Computed properties of RbK2LaI6 (R3)

The starting structure is a calculated one from the Alexandria database (agm004961973).

The geometry is from r2SCAN (our DFT code, 500 eV cutoff) under symmetry constraints. Single-point runs followed with the hybrid HSE06 (our DFT code). Values from PBEsol (our DFT code) follow a separate relaxation.

Computing times, on virtual CPUs of a shared AMD EPYC server
Method | k-points | One run
r2SCAN (our DFT code) | 4×4×4 | 89 s on 1 CPU
PBEsol (our DFT code) | 4×4×4 | 60 s on 1 CPU
rSCAN (GPAW) | 4×4×4 | not given
MS0 (VASP) | 4×4×4 | not given
M05 (VASP) | 2×2×2 | not given
HSE06 (our DFT code) | 2×2×2 | 36 s on 2 CPUs
HSE06+BSE (VASP) | 3×3×3 | not given
One run is the wall time to compute the 10-atom cell from scratch, at fixed geometry with those k-points, plus any analysis of its bands, orbitals and charges, which differs between methods. The time of a method with +BSE in its name includes its semilocal bands and screening, but not the run whose gap it borrows.

Spin-orbit coupling is left out of the properties listed below, though the crystal holds I. The formation energy's elemental references include the I2 molecule.

The crystal is trigonal (R3). Its primitive cell in extended XYZ format, in Å:
10
Lattice="4.3981 2.5392 7.6944 -4.3981 2.5392 7.6944 0 -5.0785 7.6944" pbc="T T T"
K 0 0 18.517
K 0 0 6.67
Rb 0 0 0.022
I -1.561 -2.193 13.007
I -1.119 2.448 13.007
I 2.679 -0.255 13.007
I 1.303 -2.121 9.291
I -2.488 -0.067 9.291
I 1.186 2.189 9.291
La 0 0 11.291

Rb has 6 I at 3.59 to 3.73 Å; K has 6 I at 3.48 to 3.61 Å; La has 6 I at 3.19 Å.

At 0 K, r2SCAN finds a vibration that is very soft or unstable.

Band gap (eV): r2SCAN gives 3.71, HSE06 gives 4.76, PBEsol gives 3.37
Formation energy (eV/atom): r2SCAN gives −1.872, PBEsol gives −1.664
Volume per atom (Å³): r2SCAN gives 51.56, PBEsol gives 49.51
Bulk modulus (GPa): PBEsol gives 9
Mean electronic permittivity: r2SCAN gives 2.89, PBEsol gives 3.14
Shear modulus (GPa): PBEsol gives 2

In r2SCAN the gap is direct; the valence edge is mainly I p; the conduction edge is mainly La f.